Relaxed structures: TiSi2

A uniaxial stress strained TiSi2 along [010]. Positive strain is tensile. The atoms and the rest of the lattice relaxed, so that the only stress is the imposed one.

TiSi2 (Fddd), -1% uniaxial strain along [010], relaxed in PBEsol (GPAW):
{"group": "Fddd", "origin": 2, "cell": {"a": 4.773, "b": 8.11, "c": 8.512}, "sites": [["Si", "16f", 0.125, 0.2888, 0.125], ["Ti", "8b", 0.125, 0.125, 0.625]]}

TiSi2 (Fddd), +1% uniaxial strain along [010], relaxed in PBEsol (GPAW):
{"group": "Fddd", "origin": 2, "cell": {"a": 4.764, "b": 8.274, "c": 8.505}, "sites": [["Si", "16f", 0.125, 0.2887, 0.125], ["Ti", "8b", 0.125, 0.125, 0.625]]}

TiSi2 (Fddd), +2% uniaxial strain along [010], relaxed in PBEsol (GPAW):
{"group": "Fddd", "origin": 2, "cell": {"a": 4.76, "b": 8.356, "c": 8.503}, "sites": [["Si", "16f", 0.125, 0.2886, 0.125], ["Ti", "8b", 0.125, 0.125, 0.625]]}

TiSi2 (Fddd), +2% uniaxial strain along [010], other dimensions held, relaxed in PBEsol (GPAW):
{"group": "Fddd", "origin": 2, "cell": {"a": 4.768, "b": 8.356, "c": 8.508}, "sites": [["Si", "16f", 0.125, 0.2886, 0.125], ["Ti", "8b", 0.125, 0.125, 0.625]]}
